Relaxed structures: Hf2CN

In Hf2CN, every Hf atom was replaced by Ti or Zr. Each began in the structure of Hf2CN, and the atoms and the lattice relaxed within its symmetry.

Hf2CN (R3m), relaxed in PBEsol (our DFT code):
{"group": "R3m", "cell": {"a": 3.49, "c": 16.975}, "sites": [["C", "3a", 0, 0, 0.1235], ["Hf", "3a", 0, 0, 0.5005], ["Hf", "3a", 0, 0, 0.9991], ["N", "3a", 0, 0, 0.627]]}

Hf2CN (R3m), relaxed in BLYP (VASP):
{"group": "R3m", "cell": {"a": 3.555, "c": 17.308}, "sites": [["C", "3a", 0, 0, 0.1234], ["Hf", "3a", 0, 0, 0.5003], ["Hf", "3a", 0, 0, 0.9994], ["N", "3a", 0, 0, 0.6269]]}

Hf2CN (R3m), relaxed in PBE (CP2K):
{"group": "R3m", "cell": {"a": 3.511, "c": 17.088}, "sites": [["C", "3a", 0, 0, 0.8765], ["Hf", "3a", 0, 0, 0.0007], ["Hf", "3a", 0, 0, 0.4997], ["N", "3a", 0, 0, 0.3731]]}

Ti2CN (R3m), relaxed in PBEsol (our DFT code):
{"group": "R3m", "cell": {"a": 3.265, "c": 15.912}, "sites": [["C", "3a", 0, 0, 0.8766], ["N", "3a", 0, 0, 0.3733], ["Ti", "3a", 0, 0, 0.0009], ["Ti", "3a", 0, 0, 0.4992]]}

Ti2CN (R3m), relaxed in BLYP (VASP):
{"group": "R3m", "cell": {"a": 3.331, "c": 16.251}, "sites": [["C", "3a", 0, 0, 0.1234], ["N", "3a", 0, 0, 0.6265], ["Ti", "3a", 0, 0, 0.5006], ["Ti", "3a", 0, 0, 0.9995]]}

Ti2CN (R3m), relaxed in r2SCAN (our DFT code):
{"group": "R3m", "cell": {"a": 3.285, "c": 16.015}, "sites": [["C", "3a", 0, 0, 0.1234], ["N", "3a", 0, 0, 0.6266], ["Ti", "3a", 0, 0, 0.5007], ["Ti", "3a", 0, 0, 0.9994]]}

Ti2CN (R3m), relaxed in PBE (CP2K):
{"group": "R3m", "cell": {"a": 3.298, "c": 16.089}, "sites": [["C", "3a", 0, 0, 0.1234], ["N", "3a", 0, 0, 0.6266], ["Ti", "3a", 0, 0, 0.5006], ["Ti", "3a", 0, 0, 0.9994]]}

Zr2CN (R3m), relaxed in PBEsol (our DFT code) (doubtful):
{"group": "R3m", "cell": {"a": 3.529, "c": 17.19}, "sites": [["C", "3a", 0, 0, 0.1233], ["N", "3a", 0, 0, 0.6271], ["Zr", "3a", 0, 0, 0.5007], ["Zr", "3a", 0, 0, 0.9989]]}

Zr2CN (R3m), relaxed in BLYP (VASP):
{"group": "R3m", "cell": {"a": 3.599, "c": 17.548}, "sites": [["C", "3a", 0, 0, 0.1233], ["N", "3a", 0, 0, 0.6269], ["Zr", "3a", 0, 0, 0.5004], ["Zr", "3a", 0, 0, 0.9994]]}

Zr2CN (R3m), relaxed in r2SCAN (our DFT code):
{"group": "R3m", "cell": {"a": 3.556, "c": 17.32}, "sites": [["C", "3a", 0, 0, 0.8768], ["N", "3a", 0, 0, 0.3729], ["Zr", "3a", 0, 0, 0.0009], ["Zr", "3a", 0, 0, 0.4994]]}

Zr2CN (R3m), relaxed in PBE (CP2K):
{"group": "R3m", "cell": {"a": 3.571, "c": 17.405}, "sites": [["C", "3a", 0, 0, 0.1233], ["N", "3a", 0, 0, 0.627], ["Zr", "3a", 0, 0, 0.5005], ["Zr", "3a", 0, 0, 0.9992]]}

Ti2CN (R3m), held on the lattice of Hf2CN, relaxed in PBEsol (our DFT code):
{"group": "R3m", "cell": {"a": 3.49, "c": 16.975}, "sites": [["C", "3a", 0, 0, 0.1232], ["N", "3a", 0, 0, 0.6265], ["Ti", "3a", 0, 0, 0.5005], ["Ti", "3a", 0, 0, 0.9998]]}

Ti2CN (R3m), held on the lattice of Hf2CN, relaxed in BLYP (VASP):
{"group": "R3m", "cell": {"a": 3.555, "c": 17.308}, "sites": [["C", "3a", 0, 0, 0.8768], ["N", "3a", 0, 0, 0.3737], ["Ti", "3a", 0, 0, 0.4998], ["Ti", "3a", 0, 0, 0.9998]]}

Ti2CN (R3m), held on the lattice of Hf2CN, relaxed in r2SCAN (our DFT code):
{"group": "R3m", "cell": {"a": 3.509, "c": 17.067}, "sites": [["C", "3a", 0, 0, 0.1232], ["N", "3a", 0, 0, 0.6264], ["Ti", "3a", 0, 0, 0.0001], ["Ti", "3a", 0, 0, 0.5003]]}

Ti2CN (R3m), held on the lattice of Hf2CN, relaxed in PBE (CP2K):
{"group": "R3m", "cell": {"a": 3.511, "c": 17.088}, "sites": [["C", "3a", 0, 0, 0.8767], ["N", "3a", 0, 0, 0.3736], ["Ti", "3a", 0, 0, 0.4998], ["Ti", "3a", 0, 0, 0.9998]]}
